Relaxed structures: InP

In InP, every In atom was replaced by B, Al or Ga. Each began in the structure of InP, and the atoms and the lattice relaxed within its symmetry.

BP (F-43m), relaxed in LDA (VASP):
{"group": "F-43m", "cell": {"a": 4.499}, "sites": [["B", "4a", 0, 0, 0], ["P", "4c", 0.25, 0.25, 0.25]]}
